Monoclinic Rh3ReAs4 from first principles

Rh3ReAs4 was derived from Rh3MnAs4 (Pm) by replacing Mn by Re.

Structure relaxed by r2SCAN in our DFT code. Relaxed separately: the hybrid HSE06 (our DFT code), PBEsol (our DFT code) and the machine-learned potential MACE-MPA-0.

Computing times, on virtual CPUs of a shared AMD EPYC server
Method | k-points | One run
r2SCAN (our DFT code) | 7×11×6 | 3.5 min on 1 CPU
PBEsol (our DFT code) | 7×11×6 | 1.8 min on 1 CPU
r2SCAN+SOC (VASP) | 7×11×6 | not given
r2SCAN (our DFT code, second run) | 7×11×6 | 2 min on 1 CPU
MS-PBEl (VASP) | 7×11×6 | not given
HSE06 (our DFT code) | 6×9×5 | 97 s on 6 CPUs
MACE-MPA-0 | n/a | under 1 s on 1 CPU
PBEsol+DMFT (w2dynamics) | 10×6×6 | not given
One run is the wall time to compute the 8-atom cell from scratch, at fixed geometry with those k-points, plus any analysis of its bands, orbitals and charges, which differs between methods. DMFT's k-points and times are for primitive cells, which can have fewer atoms, and one run covers its bands and all the iterations of its loop.

HSE06 tends to make a metal's bands too wide and its moments too large, so a GGA is often nearer to measurement. The density of states is a broadened average over interpolated bands, and can be 20% or more from the value at the Fermi level itself.

Monoclinic, Pm (No. 6), with a = 5.685 Å, b = 3.527 Å, c = 6.252 Å, β = 90.6°
Re 1a (0.005, 0, 0.000)
As 1a (0.811, 0, 0.619), 1a (0.304, 0, 0.278), 1b (0.705, 1/2, 0.114), 1b (0.205, 1/2, 0.774)
Rh 1a (0.503, 0, 0.892), 1b (0.501, 1/2, 0.491), 1b (0.001, 1/2, 0.402)

Property | r2SCAN | HSE06 | PBEsol | MACE-MPA-0
Formation energy (eV/atom) | −0.372 | −0.526 | −0.351 | −0.315
Volume per atom (Å³) | 15.67 | 15.32 | 15.37 | 15.99
Bulk modulus (GPa) | 178 | n/a | 187 | 172
Density of states at E_F (states/eV per atom) | 0.51 | 0.39 | 0.55 | n/a
Shear modulus (GPa) | 68 | n/a | 64 | 59
Debye temperature from elasticity (K) | 339 | n/a | 329 | 317
Highest phonon at Γ (cm⁻¹) | n/a | n/a | 281 | 235

It has no band gap in r2SCAN, and the states at the Fermi level are mainly Rh d, Re d and As p. It has none in HSE06 either. Dynamical mean-field theory (PBEsol+DMFT in w2dynamics; U = 4.5 eV and J = 0.67 eV on Rh d; a static U of 2 eV on As p) describes the paramagnet at 600 K. Such results depend on U and J, and some true Mott insulators stay metals. The paramagnet is a Fermi liquid. It has a mass enhancement of 1.1 and no large unscreened d moment.

At 0 K, PBEsol finds no imaginary vibration at the zone centre, though MACE-MPA-0 finds it unstable, with imaginary vibration in a supercell of 64 atoms (down to 74i cm⁻¹).